Relaxed structures: Al

Films of Al were cut with (0001), (10-10) or (10-11) faces. Each has the bulk's composition, and bare surfaces. The in-plane lattice was held at the bulk's, and all atoms relaxed.

The (0001) surface of Al (P63/mmc), 11.7 Å film, relaxed in PBE (VASP):
5
Lattice="2.8537 0 0 -1.4269 2.4714 0 0 0 22.3891" pbc="T T F"
Al 0 0 6.449
Al 1.427 0.824 8.835
Al 0 0 11.195
Al 0 1.648 13.554
Al 0 0 15.94

The (10-11) surface of Al (P63/mmc), 7.8 Å film, relaxed in PBE (VASP):
13
Lattice="9.8057 -0.0001 0 -0.4152 2.8234 0 0 0 20.1752" pbc="T T F"
Al 8.876 1.305 6.619
Al 6.236 0.917 7.404
Al 3.635 1.977 7.699
Al 1.406 0.207 7.882
Al 8.086 2.631 8.943
Al 5.475 2.247 9.875
Al 3.242 0.477 10.088
Al 0.594 1.53 10.301
Al 7.788 1.145 11.232
Al 5.078 0.747 12.293
Al 2.434 1.8 12.476
Al 0.248 0.036 12.771
Al 6.999 2.471 13.556
